Orthorhombic InGaSTe from first principles

The starting structure is that of InS (Pnnm), with half of the S replaced by Te and half of the In replaced by Ga in one ordered arrangement.

How was it computed?
Structure relaxed by PBEsol in the program VASP. Also run on that structure: the hybrid PBE0@PBE (GPAW) and rSCAN (GPAW). Relaxed separately: the machine-learned potential PET-OMAD-S.

Computing times, on virtual CPUs of a shared server
Method | k-points | One run
PBEsol (VASP) | 6×2×5 | not given
rSCAN (GPAW) | 6×2×5 | 7.5 min on 2 CPUs
PBE0@PBE (GPAW) | 4×1×3 | 68 s on 2 CPUs
PET-OMAD-S | n/a | under 1 s on 1 CPU
One run is the wall time to compute the 8-atom cell from scratch, at fixed geometry with those k-points, plus any analysis of its bands, orbitals and charges, which differs between methods.

The PBE0@PBE k-mesh misses a band edge, which was reached by a step of 0.39 eV along the PBEsol bands. Spin-orbit coupling is left out of the properties listed below, though the crystal holds Te. The formation energy's elemental references include the S8 molecule. In PBEsol, the valence edge lies off the points of symmetry and was only roughly located, which at times puts the hole mass 10% or more off.

What does the calculation predict?
Band gap (eV): PBEsol gives 0.62, PBE0@PBE gives 1.89, rSCAN gives 0.93
Formation energy (eV/atom): PBEsol gives −0.361, PET-OMAD-S gives −0.369
Volume per atom (Å³): PBEsol gives 25.06, PET-OMAD-S gives 25.28
Bulk modulus (GPa): PBEsol gives 31, PET-OMAD-S gives 29
Harmonic-mean electron mass (m_e): PBEsol gives 0.236
Harmonic-mean hole mass (m_e): PBEsol gives 0.36
Shear modulus (GPa): PBEsol gives 22, PET-OMAD-S gives 18

In PBEsol the gap is indirect. With 8×3×7 k-points in place of 6×2×5, PBEsol gives a band gap of 0.55 eV.

What is known of its stability?
At 0 K, PBEsol finds no imaginary vibration at the zone centre.

Where are the atoms?
The crystal is orthorhombic (Pmn21). Its primitive cell in fractional coordinates:
a, b, c = 4.076, 10.645, 4.619 Å; α, β, γ = 90°, 90°, 90°
S 0 0.0941 0.0474
S 0.5 0.9059 0.5474
Ga 0 0.6379 0.0991
Ga 0.5 0.3621 0.5991
In 0 0.8685 0.8811
In 0.5 0.1315 0.3811
Te 0 0.3936 0.9723
Te 0.5 0.6064 0.4723